Computed properties of La2Cu3AlSn4 (P-4m2)

La2Cu3AlSn4 was modelled from La2Ag3AlSn4 (P-4m2) by replacing Ag by Cu.

PBEsol: plane-wave DFT (VASP), gave the structure
HSE06: hybrid DFT (VASP), at the PBEsol geometry
PET-OMAD-S: machine-learned potential, relaxed for itself
r2SCAN: meta-GGA DFT (GPAW), relaxed for itself

Computing times, on virtual CPUs of a shared Intel Xeon server
Method | k-points | One run
PBEsol (VASP) | 7×7×3 | not given
r2SCAN (GPAW) | 7×7×3 | 29 min on 8 CPUs
HSE06 (VASP) | 8×8×4 | not given
PET-OMAD-S | n/a | under 1 s on 1 CPU
One run is the wall time to compute the 10-atom cell from scratch, at fixed geometry with those k-points, plus any analysis of its bands, orbitals and charges, which differs between methods. HSE06 (VASP) takes its exact exchange from every second k-point along each axis.

A machine-learned potential finds that this structure, once disturbed, distorts and gains at least 7 meV per atom. Optical values are for the mean permittivity over polarisations, from direct transitions, broadened by 0.1 eV or more, and lack excitons, local fields and phonons. They have a k-mesh of their own (10×10×4), which can leave them a few per cent off. Free electrons have Gaussian fillings of 0.2 eV here, and an assumed damping of 0.1 eV. In tests on known metals, the reflectance of orange or red light was typically 5 points off, but up to 30 in coloured ones such as copper and gold. In tests on known crystals, the index and extinction at 193 nm were typically 0.1 off, and at times 0.6. HSE06 tends to make a metal's bands too wide and its moments too large, so a GGA is often nearer to measurement. The density of states is a broadened average over interpolated bands, and can be 20% or more from the value at the Fermi level itself.

Tetragonal, P-4m2 (No. 115), with a = 4.435 Å, c = 10.927 Å
Al 1b (1/2, 1/2, 0)
Cu 1a (0, 0, 0), 2g (1/2, 0, 0.3694)
Sn 1c (1/2, 1/2, 1/2), 1d (0, 0, 1/2), 2g (1/2, 0, 0.1405)
La 2g (0, 1/2, 0.2522)

Property | Method and value
Formation energy (eV/atom) | PBEsol gives −0.483, PET-OMAD-S gives −0.461, r2SCAN gives −0.489
Volume per atom (Å³) | PBEsol gives 21.49, PET-OMAD-S gives 21.41, r2SCAN gives 22.15
Reflectance at 589 nm (%) | PBEsol gives 58.1
Refractive index at 589 nm | PBEsol gives 3.38
Extinction coefficient at 193 nm | PBEsol gives 2.34
Density of states at E_F (states/eV per atom) | PBEsol gives 0.24, HSE06 gives 0.13, r2SCAN gives 0.20

It has no band gap in PBEsol. It has none in HSE06 either.

At 0 K, PET-OMAD-S finds it unstable, with imaginary vibration at the zone centre (down to 51i cm⁻¹).